Relaxed structures: TaC

One point defect at a time was put into TaC: C vacancy; Ta vacancy; C interstitial. The perfect cell has 32 atoms. Its lattice was held, and the atoms relaxed.

A neutral C interstitial in TaC (Fm-3m), 32-atom cell, relaxed in r2SCAN (VASP):
{"group": "Fmm2", "cell": {"a": 12.638, "b": 12.638, "c": 8.936}, "sites": [["C", "4a", 0, 0, 0.6861], ["C", "8c", 0, 0.1097, 0.6182], ["C", "8c", 0, 0.1274, 0.1192], ["C", "8d", 0.1255, 0, 0.3689], ["C", "8d", 0.1343, 0, 0.8787], ["C", "16e", 0.1237, 0.2494, 0.8691], ["C", "16e", 0.2436, 0.1287, 0.1181], ["Ta", "8c", 0, 0.1183, 0.8725], ["Ta", "8c", 0, 0.1306, 0.3688], ["Ta", "8d", 0.1186, 0, 0.1279], ["Ta", "8d", 0.1504, 0, 0.6046], ["Ta", "16e", 0.1237, 0.2488, 0.1187], ["Ta", "16e", 0.2461, 0.1268, 0.8681]]}
